Relaxed structures: NiAuIn

In NiAuIn, every Au atom was replaced by Cu, Ag or Sn. Each began in the structure of NiAuIn, and the atoms and the lattice relaxed within its symmetry.

NiAuIn (Imma), relaxed in r2SCAN+rVV10:
{"group": "Imma", "cell": {"a": 5.519, "b": 6.594, "c": 5.941}, "sites": [["Au", "4a", 0, 0, 0], ["In", "4b", 0, 0, 0.5], ["Ni", "4d", 0.25, 0.25, 0.75]]}

NiCuIn (Imma), relaxed in PBEsol (doubtful: two programs disagree under PBEsol):
{"group": "Imma", "cell": {"a": 5.278, "b": 6.474, "c": 5.679}, "sites": [["Cu", "4a", 0, 0, 0], ["In", "4b", 0, 0, 0.5], ["Ni", "4d", 0.25, 0.25, 0.75]]}

NiCuIn (Imma), relaxed in r2SCAN+rVV10:
{"group": "Imma", "cell": {"a": 5.286, "b": 6.469, "c": 5.679}, "sites": [["Cu", "4a", 0, 0, 0], ["In", "4b", 0, 0, 0.5], ["Ni", "4d", 0.25, 0.25, 0.75]]}

NiAgIn (Imma), relaxed in PBEsol (doubtful: two programs disagree under PBEsol):
{"group": "Imma", "cell": {"a": 5.537, "b": 6.466, "c": 6.032}, "sites": [["Ag", "4a", 0, 0, 0], ["In", "4b", 0, 0, 0.5], ["Ni", "4d", 0.25, 0.25, 0.75]]}

NiAgIn (Imma), relaxed in r2SCAN+rVV10:
{"group": "Imma", "cell": {"a": 5.559, "b": 6.458, "c": 6.041}, "sites": [["Ag", "4a", 0, 0, 0], ["In", "4b", 0, 0, 0.5], ["Ni", "4d", 0.25, 0.25, 0.75]]}

NiSnIn (Imma), unstable to distortion according to a learned potential, relaxed in PBEsol:
{"group": "Imma", "cell": {"a": 6.109, "b": 6.207, "c": 6.186}, "sites": [["In", "4b", 0, 0, 0.5], ["Ni", "4d", 0.25, 0.25, 0.75], ["Sn", "4a", 0, 0, 0]]}

NiSnIn (Imma), unstable to distortion according to a learned potential, relaxed in r2SCAN+rVV10:
{"group": "Imma", "cell": {"a": 6.119, "b": 6.196, "c": 6.172}, "sites": [["In", "4b", 0, 0, 0.5], ["Ni", "4d", 0.25, 0.25, 0.75], ["Sn", "4a", 0, 0, 0]]}

NiCuIn (Imma), held on the lattice of NiAuIn, spin-polarized, relaxed in r2SCAN:
{"group": "Imma", "cell": {"a": 5.53, "b": 6.64, "c": 5.98}, "sites": [["Cu", "4a", 0, 0, 0], ["In", "4b", 0, 0, 0.5], ["Ni", "4d", 0.25, 0.25, 0.75]]}

NiCuIn (Imma), held on the lattice of NiAuIn, spin-polarized, relaxed in PBEsol:
{"group": "Imma", "cell": {"a": 5.512, "b": 6.575, "c": 5.948}, "sites": [["Cu", "4a", 0, 0, 0], ["In", "4b", 0, 0, 0.5], ["Ni", "4d", 0.25, 0.25, 0.75]]}

NiCuIn (Imma), held on the lattice of NiAuIn, spin-polarized, relaxed in r2SCAN+rVV10:
{"group": "Imma", "cell": {"a": 5.519, "b": 6.594, "c": 5.941}, "sites": [["Cu", "4a", 0, 0, 0], ["In", "4b", 0, 0, 0.5], ["Ni", "4d", 0.25, 0.25, 0.75]]}
